Crystal record: Li2AgAl3Te6 (P31m)

Li2AgAl3Te6 was derived from AgAlS2 (P3m1) by replacing S by Te, then replacing 66.7% of the Ag by Li in an ordered pattern.

We optimised the atoms and lattice with plane-wave HSE06 in our DFT code, keeping the symmetry. For comparison we relaxed it with r2SCAN (our DFT code) and the machine-learned potential PET-OMAD-S.

Computing times, on virtual CPUs of a shared AMD EPYC server
Method | k-points | One run
HSE06 (our DFT code) | 4×4×3 | 2 min on 2 CPUs
r2SCAN (our DFT code) | 4×4×3 | 58 s on 1 CPU
LAK (VASP) | 4×4×3 | not given
LC-ωPBE (VASP) | 2×2×2 | not given
PET-OMAD-S | n/a | under 1 s on 1 CPU
One run is the wall time to compute the 12-atom cell from scratch, at fixed geometry with those k-points, plus any analysis of its bands, orbitals and charges, which differs between methods. Semilocal runs correct the energies, forces and stresses of LC-ωPBE (VASP) for a coarse k-mesh, and a single run's time leaves them out.

Spin-orbit coupling is left out of the properties listed below, though the crystal holds Te.

The crystal is trigonal (P31m). Its primitive cell in fractional coordinates:
a, b, c = 7.016, 7.016, 7.475 Å; α, β, γ = 90°, 90°, 60°
Al 0.9972 0.6694 0.5407
Al 0.3333 0.9972 0.5407
Al 0.6694 0.3333 0.5407
Te 0 0 0.3467
Te 0.3333 0.3333 0.3534
Te 0.6667 0.6667 0.3467
Te 0.3333 0.6654 0.7629
Te 0.6654 0.0013 0.7629
Te 0.0013 0.3333 0.7629
Li 0 0 0.9773
Li 0.6667 0.6667 0.9773
Ag 0.3333 0.3333 0.9929

Band gap (eV): HSE06 gives 0.99, r2SCAN gives 0.74
Formation energy (eV/atom): HSE06 gives −0.598, r2SCAN gives −0.569, PET-OMAD-S gives −0.460
Volume per atom (Å³): HSE06 gives 26.55, r2SCAN gives 26.82, PET-OMAD-S gives 26.10
Bulk modulus (GPa): PET-OMAD-S gives 42
Harmonic-mean electron mass (m_e): r2SCAN gives 0.317

In HSE06 the gap is indirect. LC-ωPBE typically makes a semiconductor's gap 4.5 eV too wide. The hybrid LC-ωPBE in the program VASP disagrees on the band gap, giving 5.43 eV. PBEsol in the program VASP disagrees on the band gap, giving 0.35 eV.

At 0 K, HSE06 finds no imaginary vibration at the zone centre.